NiCu2In4 (R-3m)

This crystal was modelled from PdAu2In4 (R-3m) by replacing Pd by Ni, then replacing Au by Cu.

Structure relaxed by r2SCAN in our DFT code. Relaxed separately: PBEsol (our DFT code) and the machine-learned potential SevenNet-0.

Computing times, on virtual CPUs of a shared AMD EPYC server
Method | k-points | One run
r2SCAN (our DFT code) | 10×10×10 | 89 s on 1 CPU
PBEsol (our DFT code) | 10×10×10 | 64 s on 1 CPU
MS1 (VASP) | 10×10×10 | not given
r2SCAN+rVV10 (our DFT code) | 10×10×10 | 50 s on 1 CPU
HSE06 (our DFT code) | 8×8×8 | 39 s on 12 CPUs
SevenNet-0 | n/a | under 1 s on 1 CPU
One run is the wall time to compute the 7-atom cell from scratch, at fixed geometry with those k-points, plus any analysis of its bands, orbitals and charges, which differs between methods.

The properties listed below are for a state with no moment on Ni. The density of states is a broadened average over interpolated bands, and can be 20% or more from the value at the Fermi level itself.

The crystal is trigonal (R-3m). Its primitive cell in extended XYZ format, in Å:
7
Lattice="2.1125 3.6589 0 -2.1125 3.6589 0 0 -2.4393 8.7054" pbc="T T T"
Ni 0 0 0
In 0 0 5.261
In 0 4.879 3.444
In 0 2.439 1.119
In 0 2.439 7.586
Cu 0 0 2.417
Cu 0 4.879 6.288

At 0 K, r2SCAN finds no imaginary vibration at the zone centre.

Property | r2SCAN | PBEsol | SevenNet-0
Formation energy (eV/atom) | −0.017 | 0.010 | −0.014
Volume per atom (Å³) | 19.23 | 18.88 | 19.71
Bulk modulus (GPa) | n/a | 83 | 73
Density of states at E_F (states/eV per atom) | 0.41 | 0.43 | n/a
Shear modulus (GPa) | n/a | 24 | 17
Debye temperature from elasticity (K) | n/a | 218 | 182
Highest phonon at Γ (cm⁻¹) | 237 | 244 | 218

It has no band gap in r2SCAN. It has none in HSE06 either.